Relaxed structures: Ag2SnTiS4

In Ag2SnTiS4, one Sn atom in 4 was replaced by Li or Bi. All runs used one cell of 32 atoms, in which the atoms and the lattice relaxed.

Ag2SnTiS4 (Pmn21), relaxed in r2SCAN:
{"group": "Pmn2_1", "cell": {"a": 9.055, "b": 6.61, "c": 6.393}, "sites": [["Ag", "4b", 0.2473, 0.8003, 0.4975], ["S", "2a", 0, 0.3382, 0.8843], ["S", "2a", 0, 0.646, 0.3729], ["S", "4b", 0.2017, 0.8254, 0.8927], ["Sn", "2a", 0, 0.2619, 0.4743], ["Ti", "2a", 0, 0.6623, 0.009]]}

Ag2SnTiS4 (Pmn21), relaxed in r2SCAN+rVV10:
{"group": "Pmn2_1", "cell": {"a": 9.071, "b": 6.495, "c": 6.313}, "sites": [["Ag", "4b", 0.2457, 0.7924, 0.4973], ["S", "2a", 0, 0.3305, 0.8805], ["S", "2a", 0, 0.6367, 0.3767], ["S", "4b", 0.2012, 0.8255, 0.8951], ["Sn", "2a", 0, 0.2442, 0.4692], ["Ti", "2a", 0, 0.658, 0.0098]]}

Li substituting for Sn in Ag2SnTiS4 (Pmn21), 1 in 4, spin-polarized, relaxed in r2SCAN:
32
Lattice="0 6.67 6.4003 0 -6.9098 6.6428 8.5193 -0.1199 6.5216" pbc="T T T"
Ag 2.093 1.278 3.2
Sn 0 -1.899 3.642
S 2.698 -1.085 4.036
S 0 2.209 4.242
Ag 6.469 -1.484 6.425
Ti 0 -4.599 6.527
Ag 2.097 -1.46 6.49
Sn 4.25 1.913 6.523
Ti 0 2.192 6.489
S 6.733 1.001 7.203
S 1.787 -5.789 7.324
S 0 -2.517 7.336
S 1.787 1.004 7.255
S 0 4.301 7.42
S 4.281 -2.43 7.458
Ag 6.427 1.158 9.722
Ti 4.438 4.414 9.668
Li 0 -2.504 9.813
Ti 4.082 -2.376 9.789
Ag 2.102 0.982 9.796
S 6.385 5.336 10.319
S 2.134 -1.454 10.44
S 4.227 2.259 10.451
S 4.292 -4.531 10.573
S 5.821 -1.205 10.557
S 0 2.216 10.627
Ag 2.05 -1.604 12.947
Ag 6.423 -1.579 13.011
Sn 4.269 1.793 13.045
S 6.733 0.884 13.777
S 4.239 -2.55 13.98
Ag 6.417 0.862 16.317

Li substituting for Sn in Ag2SnTiS4 (Pmn21), 1 in 4, spin-polarized, relaxed in PBEsol:
32
Lattice="0 6.5165 6.3131 0 -6.8111 6.6152 8.3849 -0.1473 6.4641" pbc="T T T"
Ag 2.094 1.286 3.132
Sn 0 -1.837 3.752
S 2.67 -1.015 4.019
S 0 2.076 4.184
Ag 2.055 -1.473 6.399
Ag 6.392 -1.542 6.383
Sn 4.178 1.841 6.44
Ti 0 2.149 6.431
Ti 0 -4.568 6.485
S 6.611 0.908 7.142
S 1.75 0.93 7.206
S 1.774 -5.756 7.293
S 0 -2.479 7.278
S 4.205 -2.363 7.382
S 0 4.224 7.402
Ti 4.382 4.306 9.548
Ag 6.291 1.139 9.596
Li 0 -2.561 9.739
Ti 4.003 -2.358 9.699
Ag 2.055 0.897 9.692
S 6.327 5.193 10.24
S 4.123 2.166 10.305
S 2.058 -1.47 10.391
S 4.261 -4.498 10.456
S 5.715 -1.162 10.483
S 0 2.092 10.516
Ag 1.993 -1.689 12.847
Ag 6.33 -1.621 12.863
Sn 4.207 1.693 12.905
S 6.635 0.783 13.67
S 4.18 -2.51 13.846
Ag 6.33 0.75 16.156

Li substituting for Sn in Ag2SnTiS4 (Pmn21), 1 in 4, spin-polarized, relaxed in r2SCAN+rVV10:
32
Lattice="0 6.5135 6.3065 0 -6.8505 6.6526 8.5079 -0.1685 6.4795" pbc="T T T"
Ag 2.1 1.278 3.133
Sn 0 -1.779 3.705
S 2.716 -1.058 4.024
S 0 -4.345 4.226
S 0 2.126 4.199
Ag 6.459 -1.581 6.397
Ag 2.079 -1.542 6.432
Sn 4.24 1.761 6.446
Ti 0 2.135 6.446
Ti 0 -4.553 6.515
S 6.729 0.922 7.121
S 1.768 0.925 7.199
S 1.779 -5.76 7.294
S 0 -2.497 7.379
S 4.266 -2.469 7.41
S 0 4.228 7.401
Ag 6.408 1.109 9.612
Ti 4.441 4.264 9.563
Ti 4.067 -2.418 9.736
Ag 2.058 0.899 9.722
Li 0 -2.545 9.817
S 6.393 5.168 10.216
S 2.115 -1.514 10.389
S 4.198 2.127 10.353
S 4.31 -4.555 10.526
S 5.791 -1.226 10.503
Ag 2.049 -1.749 12.877
Ag 6.429 -1.71 12.911
Sn 4.267 1.593 12.925
S 6.739 0.757 13.678
S 4.242 -2.638 13.89
Ag 6.45 0.73 16.201

Bi substituting for Sn in Ag2SnTiS4 (Pmn21), 1 in 4, relaxed in r2SCAN:
32
Lattice="0 6.4675 6.3351 0 -6.6988 6.5693 9.0318 -0.1157 6.4522" pbc="T T T"
Ag 2.267 1.15 3.115
Sn 0 -1.888 3.726
S 2.734 -1.224 3.971
S 0 2.061 4.033
Ti 0 2.221 6.394
Ti 0 -4.42 6.473
Ag 2.267 -1.413 6.512
Ag 6.837 -1.439 6.508
Sn 4.516 1.64 6.458
S 1.821 1.104 7.084
S 7.184 1.09 7.078
S 1.848 -5.493 7.196
S 4.535 -2.414 7.28
S 0 -2.288 7.29
S 0 4.309 7.378
Ti 4.535 4.196 9.49
Ti 4.496 -2.387 9.607
Ag 6.765 1.034 9.567
Ag 2.246 1.109 9.589
Bi 0 -2.093 10.179
S 4.525 2.062 10.281
S 6.371 5.27 10.294
S 4.507 -4.521 10.398
S 2.661 -1.313 10.411
S 6.298 -1.34 10.423
S 0 2.015 10.478
Sn 4.516 1.525 12.911
Ag 2.195 -1.554 12.96
Ag 6.765 -1.528 12.964
S 7.211 0.988 13.536
S 4.497 -2.53 13.732
Ag 6.786 0.993 16.041

Bi substituting for Sn in Ag2SnTiS4 (Pmn21), 1 in 4, relaxed in PBEsol:
32
Lattice="0 6.2782 6.2257 0 -6.667 6.6236 8.8288 -0.1944 6.4247" pbc="T T T"
Ag 2.193 1.035 3.076
Sn 0 -1.904 3.91
S 2.676 -1.214 4.04
S 0 1.886 4.006
Sn 4.396 1.54 6.298
Ti 0 2.129 6.349
Ag 6.803 -1.543 6.42
Ti 0 -4.45 6.523
Ag 2.215 -1.497 6.542
S 7.002 0.942 7.06
S 1.789 0.986 7.066
S 4.482 -2.401 7.209
S 1.827 -5.531 7.259
S 0 -2.325 7.341
S 0 4.166 7.419
Ti 4.429 4.045 9.328
Ti 4.4 -2.427 9.527
Ag 6.636 0.84 9.501
Ag 2.196 0.982 9.522
S 4.447 1.923 10.087
S 6.218 5.122 10.202
S 4.382 -4.549 10.286
Bi 0 -2.216 10.268
S 2.611 -1.35 10.401
S 0 1.783 10.434
S 6.152 -1.409 10.465
Sn 4.433 1.345 12.722
Ag 2.026 -1.737 12.845
Ag 6.614 -1.691 12.966
S 7.04 0.791 13.49
S 4.346 -2.596 13.633
Ag 6.633 0.788 15.947

Bi substituting for Sn in Ag2SnTiS4 (Pmn21), 1 in 4, relaxed in r2SCAN+rVV10:
32
Lattice="0 6.149 6.1058 0 -6.7133 6.6831 9.0362 -0.2822 6.3945" pbc="T T T"
Ag 2.204 0.962 3.033
Sn 0 -1.862 3.928
S 0 1.954 3.93
S 2.733 -1.312 4.021
Sn 4.503 1.326 6.205
Ti 0 2.071 6.289
Ag 6.889 -1.626 6.506
Ti 0 -4.437 6.557
Ag 2.287 -1.611 6.581
S 1.828 0.956 6.949
S 7.171 0.942 6.956
S 1.865 -5.489 7.245
S 4.571 -2.581 7.21
S 0 4.118 7.348
S 0 -2.317 7.403
Ti 4.528 3.83 9.243
Ag 6.832 0.679 9.428
Ag 2.214 0.803 9.44
Ti 4.509 -2.601 9.532
S 4.544 1.702 10
S 6.354 4.886 10.078
S 4.492 -4.73 10.288
Bi 0 -2.202 10.274
S 0 1.71 10.335
S 6.303 -1.594 10.415
S 2.683 -1.545 10.367
Sn 4.533 1.044 12.599
Ag 2.147 -1.908 12.901
Ag 6.749 -1.893 12.976
S 7.208 0.674 13.343
S 4.465 -2.863 13.604
Ag 6.822 0.521 15.834
